Relaxed structures: Ni9AuSn2

In Ni9AuSn2, every Sn atom was replaced by Si, Sb, Pb or Bi. Each began in the structure of Ni9AuSn2, and the atoms and the lattice relaxed within its symmetry.

Ni9AuSn2 (P4/mmm), spin-polarized, relaxed in r2SCAN (VASP):
{"group": "P4/mmm", "cell": {"a": 3.686, "c": 11.047}, "sites": [["Au", "1c", 0.5, 0.5, 0], ["Ni", "1a", 0, 0, 0], ["Ni", "2e", 0, 0.5, 0.5], ["Ni", "2g", 0, 0, 0.3339], ["Ni", "4i", 0, 0.5, 0.1653], ["Sn", "2h", 0.5, 0.5, 0.3314]]}

Ni9AuSi2 (P4/mmm), spin-polarized, relaxed in PBEsol (VASP):
{"group": "P4/mmm", "cell": {"a": 3.529, "c": 10.535}, "sites": [["Au", "1c", 0.5, 0.5, 0], ["Ni", "1a", 0, 0, 0], ["Ni", "2e", 0, 0.5, 0.5], ["Ni", "2g", 0, 0, 0.3412], ["Ni", "4i", 0, 0.5, 0.1818], ["Si", "2h", 0.5, 0.5, 0.3361]]}

Ni9AuSb2 (P4/mmm), spin-polarized, relaxed in PBEsol (VASP):
{"group": "P4/mmm", "cell": {"a": 3.663, "c": 11.0}, "sites": [["Au", "1c", 0.5, 0.5, 0], ["Ni", "1a", 0, 0, 0], ["Ni", "2e", 0, 0.5, 0.5], ["Ni", "2g", 0, 0, 0.337], ["Ni", "4i", 0, 0.5, 0.1666], ["Sb", "2h", 0.5, 0.5, 0.3285]]}

Ni9AuPb2 (P4/mmm), spin-polarized, relaxed in PBEsol (VASP):
{"group": "P4/mmm", "cell": {"a": 3.72, "c": 11.097}, "sites": [["Au", "1c", 0.5, 0.5, 0], ["Ni", "1a", 0, 0, 0], ["Ni", "2e", 0, 0.5, 0.5], ["Ni", "2g", 0, 0, 0.3314], ["Ni", "4i", 0, 0.5, 0.1596], ["Pb", "2h", 0.5, 0.5, 0.3287]]}

Ni9AuBi2 (P4/mmm), spin-polarized, relaxed in PBEsol (VASP):
{"group": "P4/mmm", "cell": {"a": 3.727, "c": 11.186}, "sites": [["Au", "1c", 0.5, 0.5, 0], ["Bi", "2h", 0.5, 0.5, 0.3253], ["Ni", "1a", 0, 0, 0], ["Ni", "2e", 0, 0.5, 0.5], ["Ni", "2g", 0, 0, 0.3372], ["Ni", "4i", 0, 0.5, 0.1592]]}

Ni9AuBi2 (P4/mmm), held on the lattice of Ni9AuSn2, spin-polarized, relaxed in r2SCAN (VASP):
{"group": "P4/mmm", "cell": {"a": 3.686, "c": 11.047}, "sites": [["Au", "1c", 0.5, 0.5, 0], ["Bi", "2h", 0.5, 0.5, 0.3265], ["Ni", "1a", 0, 0, 0], ["Ni", "2e", 0, 0.5, 0.5], ["Ni", "2g", 0, 0, 0.3362], ["Ni", "4i", 0, 0.5, 0.1599]]}

Ni9AuBi2 (P4/mmm), held on the lattice of Ni9AuSn2, spin-polarized, relaxed in PBEsol (VASP):
{"group": "P4/mmm", "cell": {"a": 3.669, "c": 10.975}, "sites": [["Au", "1c", 0.5, 0.5, 0], ["Bi", "2h", 0.5, 0.5, 0.3261], ["Ni", "1a", 0, 0, 0], ["Ni", "2e", 0, 0.5, 0.5], ["Ni", "2g", 0, 0, 0.336], ["Ni", "4i", 0, 0.5, 0.1602]]}
